V4SSeTe6 (P3m1)

This crystal was built from Mo4SSeTe6 (P3m1; itself made from MoTe2 by substitution) by replacing Mo by V.

Method
VASP relaxed the cell in rev-vdW-DF2, with PBE PAW potentials (S, V_sv, Se, Te), a 500 eV cutoff, Gaussian smearing of 0.1 eV.

Computing times, on virtual CPUs of a shared server
Method | k-points | One run
rev-vdW-DF2 (VASP) | 11×11×1 | 4.7 min on 16 CPUs
One run is the wall time to compute the 12-atom cell from scratch, at fixed geometry with those k-points, plus any analysis of its bands, orbitals and charges, which differs between methods.

The density of states is a broadened average over interpolated bands, and can be 20% or more from the value at the Fermi level itself. In a related crystal, the spin moment per atom still moved on a denser k-mesh. The formation energy's elemental references include the S8 molecule. The spins were started parallel, and another order may lie lower.

Structure
Trigonal, P3m1 (No. 156), with a = 3.493 Å, c = 26.731 Å
S 1c (2/3, 1/3, 0.5622)
Se 1c (2/3, 1/3, 0.1916)
V 1c (2/3, 1/3, 0.8733), 1b (1/3, 2/3, 0.6094), 1c (2/3, 1/3, 0.3777), 1b (1/3, 2/3, 0.1365)
Te 1c (2/3, 1/3, 0.6790), 1b (1/3, 2/3, 0.9397), 1b (1/3, 2/3, 0.8070), 1b (1/3, 2/3, 0.4442), 1b (1/3, 2/3, 0.3114), 1c (2/3, 1/3, 0.0681)

Properties
Property | rev-vdW-DF2
Formation energy (eV/atom) | −0.425
Spin moment per atom (μB) | 0.27
Volume per atom (Å³) | 23.54
Density of states within 0.4 eV of E_F (states/eV per atom) | 0.64

It has no band gap in rev-vdW-DF2, and the states at the Fermi level are mainly V d.